Relaxed structures: In

In pure In, one In atom in 32 was replaced by Pb or Bi. All runs used one cell of 32 atoms, in which the atoms and the lattice relaxed.

Pb substituting for In in In (Im-3m), 1 in 32, relaxed in r2SCAN (VASP):
{"group": "Fm-3m", "cell": {"a": 15.101}, "sites": [["In", "4b", 0, 0, 0.5], ["In", "8c", 0.25, 0.25, 0.25], ["In", "24d", 0, 0.25, 0.25], ["In", "24e", 0, 0, 0.245], ["In", "32f", 0.1236, 0.1236, 0.3764], ["In", "32f", 0.128, 0.128, 0.128], ["Pb", "4a", 0, 0, 0]]}

Pb substituting for In in In (Im-3m), 1 in 32, relaxed in PBEsol (VASP):
{"group": "Fm-3m", "cell": {"a": 14.933}, "sites": [["In", "4b", 0, 0, 0.5], ["In", "8c", 0.25, 0.25, 0.25], ["In", "24d", 0, 0.25, 0.25], ["In", "24e", 0, 0, 0.2465], ["In", "32f", 0.124, 0.124, 0.376], ["In", "32f", 0.1273, 0.1273, 0.1273], ["Pb", "4a", 0, 0, 0]]}

Bi substituting for In in In (Im-3m), 1 in 32, relaxed in r2SCAN (VASP):
{"group": "Fm-3m", "cell": {"a": 15.114}, "sites": [["Bi", "4a", 0, 0, 0], ["In", "4b", 0, 0, 0.5], ["In", "8c", 0.25, 0.25, 0.25], ["In", "24d", 0, 0.25, 0.25], ["In", "24e", 0, 0, 0.2464], ["In", "32f", 0.1235, 0.1235, 0.3765], ["In", "32f", 0.1261, 0.1261, 0.1261]]}

Bi substituting for In in In (Im-3m), 1 in 32, relaxed in PBEsol (VASP):
{"group": "Fm-3m", "cell": {"a": 14.943}, "sites": [["Bi", "4a", 0, 0, 0], ["In", "4b", 0, 0, 0.5], ["In", "8c", 0.25, 0.25, 0.25], ["In", "24d", 0, 0.25, 0.25], ["In", "24e", 0, 0, 0.2465], ["In", "32f", 0.1238, 0.1238, 0.3762], ["In", "32f", 0.1262, 0.1262, 0.1262]]}
